Crystal record: TiW2NbS8 (P3m1)

This crystal was modelled from VW2NbS8 (P3m1; itself made from WS2 by substitution) by replacing V by Ti.

How was it computed?
We optimised the atoms and lattice with plane-wave PBE+D3(BJ) in GPAW, keeping the symmetry.

Computing times, on virtual CPUs of a shared server
Method | k-points | One run
PBE+D3(BJ) (GPAW) | 11×11×1 | 1.9 min on 6 CPUs
One run is the wall time to compute the 12-atom cell from scratch, at fixed geometry with those k-points, plus any analysis of its bands, orbitals and charges, which differs between methods.

The density of states is a broadened average over interpolated bands, and can be 20% or more from the value at the Fermi level itself. The formation energy's elemental references include the S8 molecule.

Where are the atoms?
The crystal is trigonal (P3m1). Its primitive cell in extended XYZ format, in Å:
12
Lattice="1.6106 2.7897 0 -3.2212 0 0 0 0 23.8797" pbc="T T T"
S 0 1.86 7.398
S -1.611 0.93 1.364
S 0 1.86 10.498
S -1.611 0.93 4.546
S 0 1.86 19.377
S -1.611 0.93 13.403
S 0 1.86 22.429
S -1.611 0.93 16.502
Ti -1.611 0.93 20.911
Nb 0 1.86 2.95
W -1.611 0.93 8.949
W 0 1.86 14.952

What does the calculation predict?
Property | PBE+D3(BJ)
Formation energy (eV/atom) | −1.084
Volume per atom (Å³) | 17.88
Density of states within 0.4 eV of E_F (states/eV per atom) | 0.30

It has no band gap in PBE+D3(BJ), and the states at the Fermi level are mainly Nb d, S p and Ti d.